Relaxed structures: InAl3O6

One point defect at a time was put into InAl3O6: Al vacancy (site 1 of 3); In-on-Al antisite (site 2 of 3); Li interstitial. The perfect cell has 40 atoms. Its lattice was held, and the atoms relaxed.

A neutral Al vacancy (site 1 of 3) in InAl3O6 (R3), 40-atom cell, spin-polarized, relaxed in PBEsol (Quantum ESPRESSO):
{"group": "R3", "cell": {"a": 9.926, "c": 13.317}, "sites": [["Al", "3a", 0, 0, 0.6453], ["Al", "3a", 0, 0, 0.8511], ["Al", "9b", 0.0015, 0.5041, 0.1542], ["Al", "9b", 0.0056, 0.5043, 0.6424], ["Al", "9b", 0.1644, 0.3361, 0.1851], ["In", "3a", 0, 0, 0.3361], ["In", "9b", 0.1647, 0.3341, 0.7027], ["O", "9b", 0.0085, 0.6723, 0.5754], ["O", "9b", 0.0144, 0.1724, 0.5787], ["O", "9b", 0.0319, 0.3582, 0.088], ["O", "9b", 0.043, 0.8409, 0.0818], ["O", "9b", 0.1498, 0.6789, 0.082], ["O", "9b", 0.1549, 0.1321, 0.7515], ["O", "9b", 0.1556, 0.4861, 0.9165], ["O", "9b", 0.1669, 0.4915, 0.5798]]}

A neutral In-on-Al antisite (site 2 of 3) in InAl3O6 (R3), 40-atom cell, relaxed in PBEsol (Quantum ESPRESSO):
{"group": "R3", "cell": {"a": 9.926, "c": 13.317}, "sites": [["Al", "3a", 0, 0, 0.1525], ["Al", "3a", 0, 0, 0.6451], ["Al", "9b", 0.0003, 0.5007, 0.8514], ["Al", "9b", 0.0062, 0.5021, 0.1527], ["Al", "9b", 0.1698, 0.3397, 0.9799], ["In", "3a", 0, 0, 0.3676], ["In", "3a", 0, 0, 0.8673], ["In", "9b", 0.004, 0.501, 0.369], ["O", "9b", 0.0091, 0.1677, 0.5757], ["O", "9b", 0.0115, 0.6699, 0.5755], ["O", "9b", 0.0339, 0.8567, 0.0813], ["O", "9b", 0.0378, 0.3574, 0.0845], ["O", "9b", 0.14, 0.4662, 0.5801], ["O", "9b", 0.1443, 0.6796, 0.0832], ["O", "9b", 0.1575, 0.0024, 0.2437], ["O", "9b", 0.1638, 0.1322, 0.7455]]}

A neutral Li interstitial in InAl3O6 (R3), 40-atom cell, relaxed in PBEsol (Quantum ESPRESSO):
{"group": "R3", "cell": {"a": 9.926, "c": 13.317}, "sites": [["Al", "3a", 0, 0, 0.1709], ["Al", "3a", 0, 0, 0.6375], ["Al", "3a", 0, 0, 0.8349], ["Al", "9b", 0.002, 0.5017, 0.8505], ["Al", "9b", 0.1668, 0.3343, 0.4863], ["Al", "9b", 0.167, 0.335, 0.9784], ["In", "3a", 0, 0, 0.3839], ["In", "9b", 0.0026, 0.5035, 0.3708], ["Li", "3a", 0, 0, 0.0014], ["O", "9b", 0.0122, 0.6705, 0.5759], ["O", "9b", 0.0122, 0.1728, 0.5736], ["O", "9b", 0.0341, 0.8635, 0.0857], ["O", "9b", 0.0363, 0.3562, 0.084], ["O", "9b", 0.1352, 0.6795, 0.0829], ["O", "9b", 0.1576, 0.1252, 0.7446], ["O", "9b", 0.1613, 0.0027, 0.2477], ["O", "9b", 0.1667, 0.4972, 0.5766]]}
